Relaxed structures: MgPbSn2Te4

Biaxial strain was applied to MgPbSn2Te4 in the (001) plane. Positive strain is tensile. Indices refer to the conventional cell of the ordered crystal (P2/m). The atoms and the rest of the lattice relaxed, so that the only stress is the imposed one.

MgPbSn2Te4 (P2/m), relaxed in SCAN (VASP):
{"group": "P2/m", "cell": {"a": 7.693, "b": 4.456, "c": 7.737, "beta": 109.31}, "sites": [["Mg", "1f", 0, 0.5, 0.5], ["Pb", "1a", 0, 0, 0], ["Sn", "1e", 0.5, 0.5, 0], ["Sn", "1g", 0.5, 0, 0.5], ["Te", "2m", 0.2384, 0, 0.7332], ["Te", "2n", 0.2466, 0.5, 0.2636]]}

MgPbSn2Te4 (P2/m), +1.5% biaxial strain in the (001) plane, relaxed in r2SCAN (our DFT code):
{"group": "P2/m", "cell": {"a": 7.684, "b": 4.546, "c": 7.834, "beta": 109.86}, "sites": [["Mg", "1e", 0.5, 0.5, 0], ["Pb", "1a", 0, 0, 0], ["Sn", "1f", 0, 0.5, 0.5], ["Sn", "1g", 0.5, 0, 0.5], ["Te", "2m", 0.2661, 0, 0.7608], ["Te", "2n", 0.2637, 0.5, 0.247]]}

MgPbSn2Te4 (P2/m), +1.5% biaxial strain in the (001) plane, relaxed in PBEsol (our DFT code):
{"group": "P2/m", "cell": {"a": 7.578, "b": 4.49, "c": 7.737, "beta": 109.97}, "sites": [["Mg", "1e", 0.5, 0.5, 0], ["Pb", "1a", 0, 0, 0], ["Sn", "1f", 0, 0.5, 0.5], ["Sn", "1g", 0.5, 0, 0.5], ["Te", "2m", 0.2658, 0, 0.7602], ["Te", "2n", 0.263, 0.5, 0.2481]]}

MgPbSn2Te4 (P2/m), +1.5% biaxial strain in the (001) plane, relaxed in SCAN (VASP):
{"group": "P2/m", "cell": {"a": 7.648, "b": 4.523, "c": 7.808, "beta": 109.87}, "sites": [["Mg", "1e", 0.5, 0.5, 0], ["Pb", "1a", 0, 0, 0], ["Sn", "1f", 0, 0.5, 0.5], ["Sn", "1g", 0.5, 0, 0.5], ["Te", "2m", 0.2666, 0, 0.7617], ["Te", "2n", 0.2633, 0.5, 0.2468]]}

MgPbSn2Te4 (P2/m), +1.5% biaxial strain in the (001) plane, relaxed in HSE06 (VASP):
{"group": "P2/m", "cell": {"a": 7.655, "b": 4.533, "c": 7.808, "beta": 109.91}, "sites": [["Mg", "1e", 0.5, 0.5, 0], ["Pb", "1a", 0, 0, 0], ["Sn", "1f", 0, 0.5, 0.5], ["Sn", "1g", 0.5, 0, 0.5], ["Te", "2m", 0.2663, 0, 0.7611], ["Te", "2n", 0.2637, 0.5, 0.247]]}

MgPbSn2Te4 (P2/m), +3% biaxial strain in the (001) plane, relaxed in r2SCAN (our DFT code):
{"group": "P2/m", "cell": {"a": 7.596, "b": 4.613, "c": 7.95, "beta": 110.37}, "sites": [["Mg", "1e", 0.5, 0.5, 0], ["Pb", "1a", 0, 0, 0], ["Sn", "1f", 0, 0.5, 0.5], ["Sn", "1g", 0.5, 0, 0.5], ["Te", "2m", 0.2656, 0, 0.7605], ["Te", "2n", 0.2637, 0.5, 0.2468]]}

MgPbSn2Te4 (P2/m), +3% biaxial strain in the (001) plane, relaxed in PBEsol (our DFT code):
{"group": "P2/m", "cell": {"a": 7.478, "b": 4.557, "c": 7.851, "beta": 110.52}, "sites": [["Mg", "1e", 0.5, 0.5, 0], ["Pb", "1a", 0, 0, 0], ["Sn", "1f", 0, 0.5, 0.5], ["Sn", "1g", 0.5, 0, 0.5], ["Te", "2m", 0.2655, 0, 0.7599], ["Te", "2n", 0.263, 0.5, 0.2481]]}

MgPbSn2Te4 (P2/m), +3% biaxial strain in the (001) plane, relaxed in SCAN (VASP):
{"group": "P2/m", "cell": {"a": 7.554, "b": 4.59, "c": 7.923, "beta": 110.42}, "sites": [["Mg", "1e", 0.5, 0.5, 0], ["Pb", "1a", 0, 0, 0], ["Sn", "1f", 0, 0.5, 0.5], ["Sn", "1g", 0.5, 0, 0.5], ["Te", "2m", 0.2662, 0, 0.7611], ["Te", "2n", 0.2633, 0.5, 0.2468]]}

MgPbSn2Te4 (P2/m), +3% biaxial strain in the (001) plane, relaxed in HSE06 (VASP):
{"group": "P2/m", "cell": {"a": 7.564, "b": 4.6, "c": 7.923, "beta": 110.43}, "sites": [["Mg", "1e", 0.5, 0.5, 0], ["Pb", "1a", 0, 0, 0], ["Sn", "1f", 0, 0.5, 0.5], ["Sn", "1g", 0.5, 0, 0.5], ["Te", "2m", 0.2658, 0, 0.7607], ["Te", "2n", 0.2637, 0.5, 0.2469]]}

MgPbSn2Te4 (P2/m), +4.5% biaxial strain in the (001) plane, relaxed in r2SCAN (our DFT code):
{"group": "P2/m", "cell": {"a": 7.507, "b": 4.681, "c": 8.066, "beta": 110.88}, "sites": [["Mg", "1e", 0.5, 0.5, 0], ["Pb", "1a", 0, 0, 0], ["Sn", "1f", 0, 0.5, 0.5], ["Sn", "1g", 0.5, 0, 0.5], ["Te", "2m", 0.265, 0, 0.7601], ["Te", "2n", 0.2639, 0.5, 0.2466]]}

MgPbSn2Te4 (P2/m), +4.5% biaxial strain in the (001) plane, relaxed in PBEsol (our DFT code):
{"group": "P2/m", "cell": {"a": 7.375, "b": 4.623, "c": 7.966, "beta": 111.08}, "sites": [["Mg", "1e", 0.5, 0.5, 0], ["Pb", "1a", 0, 0, 0], ["Sn", "1f", 0, 0.5, 0.5], ["Sn", "1g", 0.5, 0, 0.5], ["Te", "2m", 0.2652, 0, 0.7596], ["Te", "2n", 0.2632, 0.5, 0.248]]}

MgPbSn2Te4 (P2/m), +4.5% biaxial strain in the (001) plane, relaxed in SCAN (VASP):
{"group": "P2/m", "cell": {"a": 7.462, "b": 4.656, "c": 8.039, "beta": 110.95}, "sites": [["Mg", "1e", 0.5, 0.5, 0], ["Pb", "1a", 0, 0, 0], ["Sn", "1f", 0, 0.5, 0.5], ["Sn", "1g", 0.5, 0, 0.5], ["Te", "2m", 0.2657, 0, 0.7608], ["Te", "2n", 0.2636, 0.5, 0.2465]]}

MgPbSn2Te4 (P2/m), +4.5% biaxial strain in the (001) plane, relaxed in HSE06 (VASP):
{"group": "P2/m", "cell": {"a": 7.474, "b": 4.667, "c": 8.038, "beta": 110.93}, "sites": [["Mg", "1e", 0.5, 0.5, 0], ["Pb", "1a", 0, 0, 0], ["Sn", "1f", 0, 0.5, 0.5], ["Sn", "1g", 0.5, 0, 0.5], ["Te", "2m", 0.2653, 0, 0.7604], ["Te", "2n", 0.264, 0.5, 0.2466]]}

MgPbSn2Te4 (P2/m), +4.5% biaxial strain in the (001) plane, other dimensions held, relaxed in r2SCAN (our DFT code):
{"group": "P2/m", "cell": {"a": 7.811, "b": 4.681, "c": 8.066, "beta": 110.16}, "sites": [["Mg", "1e", 0.5, 0.5, 0], ["Pb", "1a", 0, 0, 0], ["Sn", "1f", 0, 0.5, 0.5], ["Sn", "1g", 0.5, 0, 0.5], ["Te", "2m", 0.265, 0, 0.7601], ["Te", "2n", 0.2633, 0.5, 0.2467]]}

MgPbSn2Te4 (P2/m), +4.5% biaxial strain in the (001) plane, other dimensions held, relaxed in PBEsol (our DFT code):
{"group": "P2/m", "cell": {"a": 7.716, "b": 4.623, "c": 7.966, "beta": 110.23}, "sites": [["Mg", "1e", 0.5, 0.5, 0], ["Pb", "1a", 0, 0, 0], ["Sn", "1f", 0, 0.5, 0.5], ["Sn", "1g", 0.5, 0, 0.5], ["Te", "2m", 0.2647, 0, 0.7595], ["Te", "2n", 0.2625, 0.5, 0.2479]]}

MgPbSn2Te4 (P2/m), +4.5% biaxial strain in the (001) plane, other dimensions held, relaxed in SCAN (VASP):
{"group": "P2/m", "cell": {"a": 7.776, "b": 4.656, "c": 8.039, "beta": 110.12}, "sites": [["Mg", "1e", 0.5, 0.5, 0], ["Pb", "1a", 0, 0, 0], ["Sn", "1f", 0, 0.5, 0.5], ["Sn", "1g", 0.5, 0, 0.5], ["Te", "2m", 0.265, 0, 0.7604], ["Te", "2n", 0.2633, 0.5, 0.2459]]}

MgPbSn2Te4 (P2/m), +4.5% biaxial strain in the (001) plane, other dimensions held, relaxed in HSE06 (VASP):
{"group": "P2/m", "cell": {"a": 7.784, "b": 4.667, "c": 8.038, "beta": 110.21}, "sites": [["Mg", "1e", 0.5, 0.5, 0], ["Pb", "1a", 0, 0, 0], ["Sn", "1f", 0, 0.5, 0.5], ["Sn", "1g", 0.5, 0, 0.5], ["Te", "2m", 0.2651, 0, 0.7602], ["Te", "2n", 0.2634, 0.5, 0.2468]]}
